Relaxed structures: Ca2GeP2

One point defect at a time was put into Ca2GeP2: P-on-Ge antisite; P interstitial; Li interstitial. The perfect cell has 30 atoms. Its lattice was held, and the atoms relaxed.

Ca2GeP2 (Cmc21), relaxed in r2SCAN+D3(BJ)-ATM:
{"group": "Cmc2_1", "cell": {"a": 3.8, "b": 18.897, "c": 6.164}, "sites": [["Ca", "4a", 0, 0.3047, 0.7973], ["Ca", "4a", 0, 0.4648, 0.4995], ["Ge", "4a", 0, 0.1117, 0.6935], ["P", "4a", 0, 0.0809, 0.3238], ["P", "4a", 0, 0.3128, 0.2831]]}

A neutral P-on-Ge antisite in Ca2GeP2 (Cmc21), 30-atom cell, relaxed in r2SCAN:
30
Lattice="3.816 0 6.2049 7.6321 0 -6.2049 5.7241 9.5008 0" pbc="T T T"
Ge 9.547 2.128 -5.018
Ca 9.541 5.777 -4.336
P 11.45 7.952 -4.212
Ca 7.609 0.719 -3.12
Ge 7.677 7.387 -1.906
Ge 11.399 7.388 -1.918
P 9.539 5.931 -1.355
P 5.685 6.025 -1.364
P 13.395 6.025 -1.37
Ca 7.631 3.708 -1.256
Ca 3.818 3.702 -1.244
Ca 11.446 3.704 -1.248
P 5.725 1.546 -1.089
P 9.538 1.497 -1.092
Ca 5.689 8.778 -0.033
Ca 13.38 8.783 -0.047
Ca 9.545 8.869 0.021
Ge 9.52 2.141 1.194
Ge 5.739 2.15 1.199
P 3.818 3.541 1.746
P 11.445 3.532 1.731
P 7.635 3.58 1.722
Ca 9.556 5.783 1.843
Ca 5.709 5.774 1.873
P 11.454 7.962 2.007
P 7.629 7.972 2.208
Ca 3.838 0.724 3.104
Ca 7.635 0.66 3.087
P 7.634 7.23 4.286
P 5.726 1.543 5.107

A neutral P-on-Ge antisite in Ca2GeP2 (Cmc21), 30-atom cell, relaxed in PBEsol:
30
Lattice="3.7964 0 6.1341 7.5928 0 -6.1341 5.6946 9.3583 0" pbc="T T T"
Ge 9.497 2.084 -4.959
P 7.589 3.481 -4.403
Ca 9.493 5.69 -4.279
P 11.391 7.842 -4.185
Ca 7.567 0.694 -3.092
Ge 7.632 7.29 -1.888
Ge 11.344 7.289 -1.887
P 9.487 5.842 -1.308
P 5.656 5.927 -1.327
P 13.327 5.927 -1.331
Ca 3.799 3.646 -1.223
Ca 7.587 3.654 -1.237
Ca 11.391 3.652 -1.231
P 5.695 1.507 -1.102
P 9.489 1.474 -1.117
Ca 13.32 8.668 -0.054
Ca 5.66 8.663 -0.036
Ca 9.484 8.74 0.017
Ge 5.711 2.103 1.189
Ge 9.471 2.096 1.175
P 3.799 3.49 1.749
P 7.596 3.529 1.727
Ca 9.506 5.697 1.831
Ca 5.681 5.689 1.859
P 11.396 7.852 1.951
P 7.589 7.87 2.163
Ca 7.597 0.64 3.046
Ca 3.821 0.697 3.062
P 7.595 7.131 4.245
P 5.697 1.509 5.021

A neutral P-on-Ge antisite in Ca2GeP2 (Cmc21), 30-atom cell, relaxed in r2SCAN+D3(BJ)-ATM:
30
Lattice="3.8 0 6.1641 7.5999 0 -6.1641 5.6999 9.4486 0" pbc="T T T"
Ge 9.506 2.115 -4.981
P 7.597 3.514 -4.437
Ca 9.501 5.743 -4.313
P 11.402 7.907 -4.19
Ca 7.575 0.705 -3.102
Ge 7.642 7.346 -1.889
Ge 11.354 7.348 -1.901
P 13.337 5.988 -1.354
Ca 7.598 3.69 -1.253
P 9.499 5.899 -1.337
P 5.662 5.988 -1.347
Ca 3.802 3.685 -1.241
Ca 11.399 3.687 -1.246
P 5.701 1.538 -1.088
P 9.498 1.491 -1.093
Ca 5.668 8.74 -0.032
Ca 13.324 8.746 -0.048
Ca 9.501 8.825 0.02
Ge 5.715 2.137 1.195
Ge 9.48 2.128 1.187
P 3.801 3.523 1.742
P 7.603 3.562 1.719
Ca 9.516 5.749 1.828
Ca 5.685 5.741 1.854
P 11.405 7.918 1.989
P 7.597 7.928 2.188
Ca 7.604 0.649 3.065
Ca 3.823 0.71 3.081
P 7.601 7.192 4.264
P 5.702 1.535 5.068

A neutral P interstitial in Ca2GeP2 (Cmc21), 30-atom cell, relaxed in r2SCAN:
31
Lattice="3.816 0 6.2049 7.6321 0 -6.2049 5.7241 9.5008 0" pbc="T T T"
Ge 9.58 2.166 -5.005
Ca 9.523 5.835 -4.362
P 11.346 8.047 -4.123
Ca 7.767 0.418 -3.014
Ge 7.575 7.393 -1.902
Ge 11.358 7.358 -1.859
Ca 7.444 3.672 -1.675
Ca 11.414 3.747 -1.308
P 9.451 5.937 -1.334
P 13.313 5.975 -1.305
Ca 3.812 3.687 -1.16
P 5.629 6.091 -1.241
P 5.668 1.344 -1.079
P 9.49 1.622 -1.077
Ca 9.456 8.817 0.025
Ca 5.649 8.898 0.018
Ca 13.259 8.851 0.059
Ge 10.129 1.856 1.15
Ge 5.786 2.204 1.102
P 7.276 3.999 1.096
P 11.623 3.645 1.584
P 3.841 3.514 1.751
Ca 9.452 5.765 1.826
Ca 5.563 5.95 1.919
P 7.605 7.959 1.999
P 11.357 7.958 2.022
P 8.611 3.077 2.489
Ca 3.836 0.752 3.097
Ca 7.523 0.561 3.185
Ge 7.551 7.418 4.286
P 5.695 1.556 5.13

A neutral P interstitial in Ca2GeP2 (Cmc21), 30-atom cell, relaxed in PBEsol:
31
Lattice="3.7964 0 6.1341 7.5928 0 -6.1341 5.6946 9.3583 0" pbc="T T T"
Ge 9.478 2.116 -4.914
Ca 9.485 5.753 -4.295
P 11.3 7.937 -4.105
Ca 7.712 0.364 -2.974
Ge 7.54 7.28 -1.874
Ge 11.31 7.265 -1.827
Ca 7.39 3.601 -1.717
Ca 11.348 3.686 -1.303
P 9.404 5.845 -1.275
P 13.249 5.88 -1.246
P 5.614 5.973 -1.186
P 5.629 1.328 -1.113
P 9.425 1.58 -1.086
Ca 3.779 3.628 -1.115
Ca 9.416 8.7 0.02
Ca 5.639 8.76 0.008
Ca 13.203 8.743 0.059
P 7.283 4.005 1.002
Ge 10.069 1.806 1.143
Ge 5.81 2.183 1.084
P 11.523 3.652 1.535
P 3.826 3.447 1.771
Ca 9.414 5.695 1.825
Ca 5.538 5.847 1.93
P 7.575 7.841 1.954
P 11.304 7.856 1.976
P 8.537 3.039 2.47
Ca 7.47 0.529 3.143
Ca 3.805 0.727 3.056
Ge 7.528 7.304 4.249
P 5.653 1.512 5.068

A neutral P interstitial in Ca2GeP2 (Cmc21), 30-atom cell, relaxed in r2SCAN+D3(BJ)-ATM:
31
Lattice="3.8 0 6.1641 7.5999 0 -6.1641 5.6999 9.4486 0" pbc="T T T"
Ge 9.532 2.152 -4.963
Ca 9.488 5.804 -4.334
P 11.302 8.006 -4.1
Ca 7.732 0.406 -2.992
Ge 7.544 7.35 -1.887
Ge 11.312 7.319 -1.841
Ca 7.405 3.652 -1.678
Ca 11.363 3.726 -1.309
P 9.412 5.901 -1.317
P 13.259 5.94 -1.288
P 5.607 6.052 -1.224
P 5.641 1.339 -1.08
P 9.443 1.614 -1.074
Ca 3.791 3.673 -1.147
Ca 9.418 8.777 0.022
Ca 5.63 8.851 0.015
Ca 13.208 8.813 0.058
Ge 10.087 1.844 1.144
Ge 5.767 2.192 1.097
P 7.254 3.983 1.082
P 11.569 3.639 1.565
P 3.826 3.495 1.751
Ca 9.416 5.732 1.812
Ca 5.54 5.915 1.908
P 7.576 7.913 1.98
P 11.31 7.914 2.002
P 8.574 3.059 2.483
Ca 3.815 0.736 3.075
Ca 7.484 0.55 3.161
Ge 7.523 7.376 4.26
P 5.669 1.547 5.095

A neutral Li interstitial in Ca2GeP2 (Cmc21), 30-atom cell, relaxed in r2SCAN:
31
Lattice="3.816 0 6.2049 7.6321 0 -6.2049 5.7241 9.5008 0" pbc="T T T"
Ge 9.505 2.173 -4.989
P 7.603 3.523 -4.373
Ca 9.543 5.788 -4.311
P 11.446 7.966 -4.189
Ca 7.645 0.617 -3.104
Ge 11.585 7.308 -1.903
Ge 7.64 7.412 -1.915
P 13.362 5.703 -1.561
P 5.721 6.043 -1.354
Ca 7.646 3.742 -1.301
P 9.548 6.032 -1.334
P 5.73 1.515 -1.138
P 9.529 1.526 -1.051
Ca 3.967 3.74 -1.054
Ca 11.299 3.744 -1.029
Ca 9.558 8.772 0.001
Ca 5.723 8.853 -0.036
Ca 13.373 8.922 0.037
Ge 5.868 2.055 1.104
Ge 9.435 2.122 1.254
P 7.612 3.644 1.654
Ca 5.735 5.892 1.71
P 3.815 3.508 1.78
Ca 9.527 5.823 1.894
P 7.639 8.019 2.021
P 11.451 7.955 1.995
Ca 7.606 0.589 3.134
Ca 3.79 0.739 3.078
Li 5.737 3.337 3.278
Ge 7.501 7.324 4.296
P 5.722 1.659 5.087

A neutral Li interstitial in Ca2GeP2 (Cmc21), 30-atom cell, relaxed in PBEsol:
31
Lattice="3.7964 0 6.1341 7.5928 0 -6.1341 5.6946 9.3583 0" pbc="T T T"
Ge 9.46 2.126 -4.912
P 7.557 3.479 -4.297
Ca 9.494 5.697 -4.272
P 11.382 7.86 -4.166
Ca 7.611 0.589 -3.067
Ge 11.524 7.21 -1.878
Ge 7.603 7.316 -1.899
P 13.292 5.605 -1.512
Ca 7.605 3.689 -1.263
P 9.499 5.939 -1.308
P 5.693 5.957 -1.323
P 5.7 1.487 -1.165
P 9.481 1.497 -1.063
Ca 3.951 3.687 -1.06
Ca 11.241 3.684 -1.01
Ca 5.689 8.731 -0.037
Ca 9.506 8.67 -0.014
Ca 13.302 8.793 0.028
Ge 5.791 2.025 1.087
Ge 9.417 2.076 1.25
P 7.575 3.573 1.681
Ca 5.706 5.799 1.701
P 3.814 3.467 1.766
Ca 9.478 5.738 1.872
P 11.394 7.845 1.934
P 7.601 7.906 1.966
Ca 3.782 0.7 3.045
Ca 7.556 0.597 3.081
Li 5.704 3.285 3.266
Ge 7.46 7.224 4.247
P 5.694 1.606 5.03

A neutral Li interstitial in Ca2GeP2 (Cmc21), 30-atom cell, relaxed in r2SCAN+D3(BJ)-ATM:
31
Lattice="3.8 0 6.1641 7.5999 0 -6.1641 5.6999 9.4486 0" pbc="T T T"
Ge 9.469 2.161 -4.947
P 7.571 3.505 -4.338
Ca 9.501 5.753 -4.3
P 11.396 7.921 -4.168
Ca 7.614 0.612 -3.088
Ge 11.526 7.272 -1.886
Ge 7.607 7.374 -1.903
P 13.304 5.679 -1.526
Ca 7.614 3.726 -1.293
P 5.699 6.005 -1.341
P 9.505 5.997 -1.32
P 5.707 1.511 -1.139
P 9.488 1.519 -1.051
Ca 3.952 3.722 -1.055
Ca 11.249 3.723 -1.033
Ca 9.513 8.743 -0.003
Ca 5.697 8.81 -0.037
Ca 13.315 8.876 0.031
Ge 5.848 2.039 1.099
Ge 9.394 2.106 1.248
P 7.583 3.626 1.659
Ca 5.709 5.854 1.704
P 3.797 3.496 1.78
Ca 9.487 5.79 1.871
P 11.401 7.912 1.971
P 7.606 7.972 2.001
Ca 7.575 0.575 3.11
Ca 3.779 0.723 3.058
Li 5.713 3.312 3.263
Ge 7.478 7.286 4.272
P 5.7 1.644 5.056
